Relaxed structures: GdPtSi

The outermost plane of Pt on both faces of a (110) film of GdPtSi was replaced by Ni, Pd or Au. The film has 15 atoms in its cell. They relaxed, at the in-plane lattice that an earlier step gave it.

A (110) film of GdPtSi, about 7 Å thick, spin-polarized, relaxed in PBEsol:
15
Lattice="5.7853 0 0 -2.8927 7.1508 0 0 0 18.7853" pbc="T T F"
Si 2.99 5.937 6.524
Pt 0.018 1.104 6.699
Gd 0.028 7.136 6.709
Si 1.454 2.486 7.924
Pt 1.462 4.814 7.898
Gd -1.409 3.657 7.982
Gd 0 0.034 9.393
Pt 2.893 1.285 9.393
Si 0 5.99 9.393
Gd 1.409 3.657 10.803
Si 4.331 2.486 10.861
Pt -1.462 4.814 10.887
Pt -0.018 1.104 12.086
Gd -0.028 7.136 12.076
Si 2.796 5.937 12.261

A (110) film of GdPtSi, about 7 Å thick, with Ni for the outermost Pt, spin-polarized, relaxed in PBEsol:
15
Lattice="5.7853 0 0 -2.8927 7.1508 0 0 0 18.7369" pbc="T T F"
Si 2.987 6.028 6.589
Gd -0.002 7.125 6.716
Ni 0 1.068 6.808
Si 1.394 2.44 7.849
Pt 1.44 4.785 7.863
Gd -1.462 3.666 7.997
Gd 0 0.082 9.368
Pt 2.893 1.298 9.368
Si 0 5.975 9.368
Gd 1.462 3.666 10.74
Si 4.391 2.44 10.888
Pt -1.44 4.785 10.874
Ni 0 1.068 11.928
Gd 0.002 7.125 12.021
Si 2.798 6.028 12.148

A (110) film of GdPtSi, about 7 Å thick, with Pd for the outermost Pt, spin-polarized, relaxed in PBEsol:
15
Lattice="5.7853 0 0 -2.8927 7.1508 0 0 0 18.7369" pbc="T T F"
Pd 0.044 1.14 6.546
Si 2.997 5.962 6.523
Gd -0.009 7.107 6.704
Si 1.388 2.465 7.947
Pt 1.463 4.811 7.852
Gd -1.43 3.67 7.998
Gd 0 0.023 9.368
Pt 2.893 1.272 9.368
Si 0 5.974 9.368
Gd 1.43 3.67 10.739
Si 4.397 2.465 10.79
Pt -1.463 4.811 10.885
Gd 0.009 7.107 12.032
Pd -0.044 1.14 12.191
Si 2.789 5.962 12.214

A (110) film of GdPtSi, about 7 Å thick, with Au for the outermost Pt, spin-polarized, relaxed in PBEsol:
15
Lattice="5.7853 0 0 -2.8927 7.1508 0 0 0 18.7369" pbc="T T F"
Si 2.964 5.923 6.418
Au -0.094 1.176 6.619
Gd -0.06 7.089 6.686
Pt 1.456 4.825 7.826
Si 1.394 2.5 8.025
Gd -1.447 3.705 7.959
Pt 2.893 1.244 9.368
Si 0 5.969 9.368
Gd 2.893 7.08 9.368
Si 4.392 2.5 10.712
Gd 1.447 3.705 10.778
Pt -1.456 4.825 10.911
Au 0.094 1.176 12.118
Gd 0.06 7.089 12.051
Si 2.821 5.923 12.319
